Tetragonal Lu3Rh2Pt from first principles

This crystal was built from Sc3Rh2Pt (P4/mmm) by replacing Sc by Lu.

Method
We optimised the atoms and lattice with plane-wave r2SCAN in our DFT code, keeping the symmetry. For comparison we relaxed it with the hybrid HSE06 (our DFT code), PBEsol (our DFT code) and the machine-learned potential PET-OMAD-S.

Computing times, on virtual CPUs of a shared AMD EPYC server
Method | k-points | One run
r2SCAN (our DFT code) | 11×11×4 | 49 s on 1 CPU
r2SCAN (VASP) | 11×11×4 | not given
PBEsol (our DFT code) | 11×11×4 | 40 s on 1 CPU
r2SCAN+SOC (our DFT code) | 11×11×4 | 60 s on 2 CPUs
MS-PBEl (VASP) | 11×11×4 | not given
HSE03 (our DFT code) | 9×9×3 | 44 s on 4 CPUs
HSE06 (our DFT code) | 9×9×3 | 51 s on 4 CPUs
PET-OMAD-S | n/a | under 1 s on 1 CPU
One run is the wall time to compute the 6-atom cell from scratch, at fixed geometry with those k-points, plus any analysis of its bands, orbitals and charges, which differs between methods.

r2SCAN: This metal's shear constants change too much with the k-mesh or smearing to give. HSE06 tends to make a metal's bands too wide and its moments too large, so a GGA is often nearer to measurement. The density of states is a broadened average over interpolated bands, and can be 20% or more from the value at the Fermi level itself.

Properties
Property | r2SCAN | HSE06 | PBEsol | PET-OMAD-S
Formation energy (eV/atom) | −1.137 | −1.215 | −1.017 | −1.001
Volume per atom (Å³) | 18.93 | 19.16 | 18.52 | 18.54
Bulk modulus (GPa) | 134 | n/a | 137 | 127
Density of states at E_F (states/eV per atom) | 0.39 | 0.42 | 0.42 | n/a
Highest phonon at Γ (cm⁻¹) | n/a | 153 | n/a | 145

It has no band gap in r2SCAN. It has none in HSE03 or HSE06 either. With 14×14×5 k-points in place of 11×11×4, r2SCAN gives a density of states at E_F of 0.53 states/eV per atom.

Stability
At 0 K, the hybrid HSE03 in our DFT code finds it unstable against strain.

Structure
data_Lu3Rh2Pt
_symmetry_space_group_name_H-M 'P4/mmm'
_symmetry_Int_Tables_number 123
_cell_length_a 3.353
_cell_length_b 3.353
_cell_length_c 10.104
_cell_angle_alpha 90
_cell_angle_beta 90
_cell_angle_gamma 90
loop_
_atom_site_label
_atom_site_fract_x
_atom_site_fract_y
_atom_site_fract_z
Lu1 0 0 0
Lu2 0 0 0.3312
Rh1 0.5 0.5 0.1658
Pt1 0.5 0.5 0.5